Computed properties of CoIrRu2CuAl5 (Pm)

This crystal was derived from Ir2Ni2CuAl5 (Pm; itself made from NiAl by substitution) by replacing 50% of the Ir by Co in an ordered pattern, then replacing Ni by Ru.

VASP relaxed the cell in PBEsol, with PBE PAW potentials (Al, Co, Cu, Ru_pv, Ir), a 500 eV cutoff, Gaussian smearing of 0.1 eV. A copy was also relaxed with the machine-learned potential SevenNet-0.

Computing times, on virtual CPUs of a shared server
Method | k-points | One run
PBEsol (VASP) | 5×11×5 | 3.9 min on 4 CPUs
revTPSS (VASP) | 5×11×5 | 33 min on 8 CPUs
SevenNet-0 | n/a | under 1 s on 1 CPU
One run is the wall time to compute the 10-atom cell from scratch, at fixed geometry with those k-points, plus any analysis of its bands, orbitals and charges, which differs between methods.

The density of states is a broadened average over interpolated bands, and can be 20% or more from the value at the Fermi level itself. The spins were started parallel, and another order may lie lower.

The crystal is monoclinic (Pm). Its primitive cell in extended XYZ format, in Å:
10
Lattice="6.611 0 0.0386 0 -2.9762 0 -0.0999 0 -6.5175" pbc="T T T"
Al 5.898 -1.488 -1.96
Al 0.704 -1.488 -4.514
Al 2.034 -1.488 -0.599
Al 3.222 -1.488 -3.251
Al 4.411 -1.488 -5.856
Ru 1.256 0 -2.535
Ru 3.977 0 -1.276
Cu 6.503 0 -6.47
Co 2.554 0 -5.189
Ir 5.251 0 -3.985

Property | Method and value
Formation energy (eV/atom) | PBEsol gives −0.662, SevenNet-0 gives −0.706
Spin moment per atom (μB) | PBEsol gives 0.02
Volume per atom (Å³) | PBEsol gives 12.82, SevenNet-0 gives 13.13
Bulk modulus (GPa) | SevenNet-0 gives 177
Density of states at E_F (states/eV per atom) | PBEsol gives 0.32

It has no band gap in PBEsol.

At 0 K, SevenNet-0 finds no imaginary vibration in a supercell of 20 atoms.